Relaxed structures: Ag2PdSn

Biaxial strain was applied to Ag2PdSn in the (001) plane. Positive strain is tensile. Indices refer to the conventional cell of the ordered crystal (Pm). The atoms and the rest of the lattice relaxed, so that the only stress is the imposed one.

Ag2PdSn (Pm), -2% biaxial strain in the (001) plane, relaxed in PBE (VASP):
{"group": "Pm", "cell": {"a": 5.116, "b": 4.653, "c": 6.059, "beta": 90.33}, "sites": [["Ag", "1a", 0.1548, 0, 0.7571], ["Ag", "1a", 0.1704, 0, 0.2518], ["Ag", "1a", 0.6747, 0, 0.49], ["Ag", "1b", 0.8428, 0.5, 0.2416], ["Pd", "1b", 0.3431, 0.5, 0.0028], ["Pd", "1b", 0.8264, 0.5, 0.7493], ["Sn", "1a", 0.6613, 0, 0.9854], ["Sn", "1b", 0.3266, 0.5, 0.5218]]}

Ag2PdSn (Pm), -1% biaxial strain in the (001) plane, relaxed in PBE (VASP):
{"group": "Pm", "cell": {"a": 5.168, "b": 4.701, "c": 5.971, "beta": 90.38}, "sites": [["Ag", "1a", 0.1514, 0, 0.7573], ["Ag", "1a", 0.1679, 0, 0.2527], ["Ag", "1a", 0.6727, 0, 0.4881], ["Ag", "1b", 0.8467, 0.5, 0.2415], ["Pd", "1b", 0.3458, 0.5, 0.005], ["Pd", "1b", 0.8278, 0.5, 0.7482], ["Sn", "1a", 0.6581, 0, 0.9846], ["Sn", "1b", 0.3297, 0.5, 0.5226]]}

Ag2PdSn (Pm), +1% biaxial strain in the (001) plane, relaxed in PBE (VASP):
{"group": "Pm", "cell": {"a": 5.273, "b": 4.796, "c": 5.826, "beta": 90.44}, "sites": [["Ag", "1a", 0.1454, 0, 0.7588], ["Ag", "1a", 0.1647, 0, 0.2549], ["Ag", "1a", 0.6706, 0, 0.4842], ["Ag", "1b", 0.8537, 0.5, 0.24], ["Pd", "1b", 0.3511, 0.5, 0.0101], ["Pd", "1b", 0.8288, 0.5, 0.7449], ["Sn", "1a", 0.6528, 0, 0.9823], ["Sn", "1b", 0.3329, 0.5, 0.5247]]}

Ag2PdSn (Pm), +2% biaxial strain in the (001) plane, relaxed in PBE (VASP):
{"group": "Pm", "cell": {"a": 5.325, "b": 4.843, "c": 5.768, "beta": 90.45}, "sites": [["Ag", "1a", 0.1424, 0, 0.7599], ["Ag", "1a", 0.1642, 0, 0.2561], ["Ag", "1a", 0.6711, 0, 0.4822], ["Ag", "1b", 0.857, 0.5, 0.2386], ["Pd", "1b", 0.3535, 0.5, 0.0129], ["Pd", "1b", 0.8282, 0.5, 0.7432], ["Sn", "1a", 0.6501, 0, 0.9809], ["Sn", "1b", 0.3335, 0.5, 0.5263]]}

Ag2PdSn (Pm), +2% biaxial strain in the (001) plane, other dimensions held, relaxed in PBE (VASP):
{"group": "Pm", "cell": {"a": 5.325, "b": 4.843, "c": 5.894, "beta": 90.45}, "sites": [["Ag", "1a", 0.142, 0, 0.7612], ["Ag", "1a", 0.1673, 0, 0.2563], ["Ag", "1a", 0.6742, 0, 0.4827], ["Ag", "1b", 0.8558, 0.5, 0.2379], ["Pd", "1b", 0.3517, 0.5, 0.0094], ["Pd", "1b", 0.8264, 0.5, 0.7438], ["Sn", "1a", 0.65, 0, 0.981], ["Sn", "1b", 0.3324, 0.5, 0.5277]]}
